Relaxed structures: CaLaAuSn

One point defect at a time was put into CaLaAuSn: Au-on-Ca antisite; Ca-on-Sn antisite; Au-on-La antisite. The perfect cell has 32 atoms. Its lattice was held, and the atoms relaxed.

CaLaAuSn (F-43m), relaxed in r2SCAN+SOC:
{"group": "F-43m", "cell": {"a": 7.622}, "sites": [["Au", "4d", 0.25, 0.25, 0.75], ["Ca", "4a", 0, 0, 0], ["La", "4b", 0, 0, 0.5], ["Sn", "4c", 0.25, 0.25, 0.25]]}

A neutral Au-on-Ca antisite in CaLaAuSn (F-43m), 32-atom cell, relaxed in r2SCAN:
{"group": "F-43m", "cell": {"a": 15.277}, "sites": [["Au", "4a", 0, 0, 0], ["Au", "16e", 0.1278, 0.1278, 0.6278], ["Au", "16e", 0.1325, 0.1325, 0.1325], ["Ca", "4b", 0, 0, 0.5], ["Ca", "24g", 0.0003, 0.25, 0.25], ["La", "4c", 0.25, 0.25, 0.25], ["La", "4d", 0.25, 0.25, 0.75], ["La", "24f", 0, 0, 0.2417], ["Sn", "16e", 0.1204, 0.1204, 0.8796], ["Sn", "16e", 0.1226, 0.1226, 0.3774]]}

A neutral Au-on-Ca antisite in CaLaAuSn (F-43m), 32-atom cell, relaxed in PBEsol:
{"group": "F-43m", "cell": {"a": 15.052}, "sites": [["Au", "4a", 0, 0, 0], ["Au", "16e", 0.1265, 0.1265, 0.6265], ["Au", "16e", 0.1301, 0.1301, 0.1301], ["Ca", "4b", 0, 0, 0.5], ["Ca", "24g", 0, 0.25, 0.25], ["La", "4c", 0.25, 0.25, 0.25], ["La", "4d", 0.25, 0.25, 0.75], ["La", "24f", 0, 0, 0.2448], ["Sn", "16e", 0.1181, 0.1181, 0.8819], ["Sn", "16e", 0.1232, 0.1232, 0.3768]]}

A neutral Au-on-Ca antisite in CaLaAuSn (F-43m), 32-atom cell, relaxed in r2SCAN+SOC:
{"group": "F-43m", "cell": {"a": 15.244}, "sites": [["Au", "4a", 0, 0, 0], ["Au", "16e", 0.1278, 0.1278, 0.6278], ["Au", "16e", 0.1326, 0.1326, 0.1326], ["Ca", "4b", 0, 0, 0.5], ["Ca", "24g", 0.0001, 0.25, 0.25], ["La", "4c", 0.25, 0.25, 0.25], ["La", "4d", 0.25, 0.25, 0.75], ["La", "24f", 0, 0, 0.2422], ["Sn", "16e", 0.1195, 0.1195, 0.8805], ["Sn", "16e", 0.1226, 0.1226, 0.3774]]}

A neutral Ca-on-Sn antisite in CaLaAuSn (F-43m), 32-atom cell, relaxed in r2SCAN:
{"group": "F-43m", "cell": {"a": 15.277}, "sites": [["Au", "4c", 0.25, 0.25, 0.25], ["Au", "4d", 0.25, 0.25, 0.75], ["Au", "24f", 0, 0, 0.2125], ["Ca", "4a", 0, 0, 0], ["Ca", "16e", 0.1235, 0.1235, 0.6235], ["Ca", "16e", 0.1298, 0.1298, 0.1298], ["La", "16e", 0.1262, 0.1262, 0.3738], ["La", "16e", 0.1325, 0.1325, 0.8675], ["Sn", "4b", 0, 0, 0.5], ["Sn", "24g", 0.0012, 0.25, 0.25]]}

A neutral Ca-on-Sn antisite in CaLaAuSn (F-43m), 32-atom cell, relaxed in PBEsol:
{"group": "F-43m", "cell": {"a": 15.052}, "sites": [["Au", "4c", 0.25, 0.25, 0.25], ["Au", "4d", 0.25, 0.25, 0.75], ["Au", "24f", 0, 0, 0.219], ["Ca", "4a", 0, 0, 0], ["Ca", "16e", 0.1234, 0.1234, 0.6234], ["Ca", "16e", 0.1296, 0.1296, 0.1296], ["La", "16e", 0.1263, 0.1263, 0.3737], ["La", "16e", 0.1325, 0.1325, 0.8675], ["Sn", "4b", 0, 0, 0.5], ["Sn", "24g", 0.001, 0.25, 0.25]]}

A neutral Ca-on-Sn antisite in CaLaAuSn (F-43m), 32-atom cell, relaxed in r2SCAN+SOC:
{"group": "F-43m", "cell": {"a": 15.244}, "sites": [["Au", "4c", 0.25, 0.25, 0.25], ["Au", "4d", 0.25, 0.25, 0.75], ["Au", "24f", 0, 0, 0.2133], ["Ca", "4a", 0, 0, 0], ["Ca", "16e", 0.1236, 0.1236, 0.6236], ["Ca", "16e", 0.1292, 0.1292, 0.1292], ["La", "16e", 0.1258, 0.1258, 0.3742], ["La", "16e", 0.1319, 0.1319, 0.8681], ["Sn", "4b", 0, 0, 0.5], ["Sn", "24g", 0.0015, 0.25, 0.25]]}

A neutral Au-on-La antisite in CaLaAuSn (F-43m), 32-atom cell, relaxed in r2SCAN:
{"group": "F-43m", "cell": {"a": 15.277}, "sites": [["Au", "4d", 0.25, 0.25, 0.75], ["Au", "16e", 0.1158, 0.1158, 0.1158], ["Au", "16e", 0.1378, 0.1378, 0.6378], ["Ca", "4a", 0, 0, 0], ["Ca", "4b", 0, 0, 0.5], ["Ca", "24g", 0.0046, 0.25, 0.75], ["La", "4c", 0.25, 0.25, 0.25], ["La", "24f", 0, 0, 0.2538], ["Sn", "16e", 0.127, 0.127, 0.373], ["Sn", "16e", 0.1331, 0.1331, 0.8669]]}

A neutral Au-on-La antisite in CaLaAuSn (F-43m), 32-atom cell, relaxed in PBEsol:
{"group": "F-43m", "cell": {"a": 15.052}, "sites": [["Au", "4d", 0.25, 0.25, 0.75], ["Au", "16e", 0.1186, 0.1186, 0.1186], ["Au", "16e", 0.1369, 0.1369, 0.6369], ["Ca", "4a", 0, 0, 0], ["Ca", "4b", 0, 0, 0.5], ["Ca", "24g", 0.0033, 0.25, 0.75], ["La", "4c", 0.25, 0.25, 0.25], ["La", "24f", 0, 0, 0.2531], ["Sn", "16e", 0.1267, 0.1267, 0.3733], ["Sn", "16e", 0.134, 0.134, 0.866]]}

A neutral Au-on-La antisite in CaLaAuSn (F-43m), 32-atom cell, relaxed in r2SCAN+SOC:
{"group": "F-43m", "cell": {"a": 15.244}, "sites": [["Au", "4d", 0.25, 0.25, 0.75], ["Au", "16e", 0.116, 0.116, 0.116], ["Au", "16e", 0.1396, 0.1396, 0.6396], ["Ca", "4a", 0, 0, 0], ["Ca", "4b", 0, 0, 0.5], ["Ca", "24g", 0.0036, 0.25, 0.75], ["La", "4c", 0.25, 0.25, 0.25], ["La", "24f", 0, 0, 0.2536], ["Sn", "16e", 0.1269, 0.1269, 0.3731], ["Sn", "16e", 0.1338, 0.1338, 0.8662]]}
